Trigonal Ti2S3Se from first principles

Ti2S3Se was built from Hf2S3Se (P-3m1; itself made from HfS2 by substitution) by replacing Hf by Ti.

Method
Structure relaxed by PBE+D3(BJ) in the program VASP.

Computing times, on virtual CPUs of a shared server
Method | k-points | One run
PBE+D3(BJ) (VASP) | 10×10×2 | 4.1 min on 2 CPUs
One run is the wall time to compute the 12-atom cell from scratch, at fixed geometry with those k-points, plus any analysis of its bands, orbitals and charges, which differs between methods.

The density of states is a broadened average over interpolated bands, and can be 20% or more from the value at the Fermi level itself. The formation energy's elemental references include the S8 molecule.

Structure
data_Ti2S3Se
_symmetry_space_group_name_H-M 'P-3m1'
_symmetry_Int_Tables_number 164
_cell_length_a 3.387
_cell_length_b 3.387
_cell_length_c 22.469
_cell_angle_alpha 90
_cell_angle_beta 90
_cell_angle_gamma 120
loop_
_atom_site_label
_atom_site_fract_x
_atom_site_fract_y
_atom_site_fract_z
S1 0.3333 0.6667 0.0632
S2 0.6667 0.3333 0.4369
S3 0.3333 0.6667 0.3181
Se1 0.6667 0.3333 0.1843
Ti1 0 0 0.257
Ti2 0 0 0
Ti3 0 0 0.5

Properties
Property | PBE+D3(BJ)
Formation energy (eV/atom) | −1.341
Volume per atom (Å³) | 18.60
Density of states within 0.4 eV of E_F (states/eV per atom) | 0.26

It has no band gap in PBE+D3(BJ), and the states at the Fermi level are mainly Ti d and S p.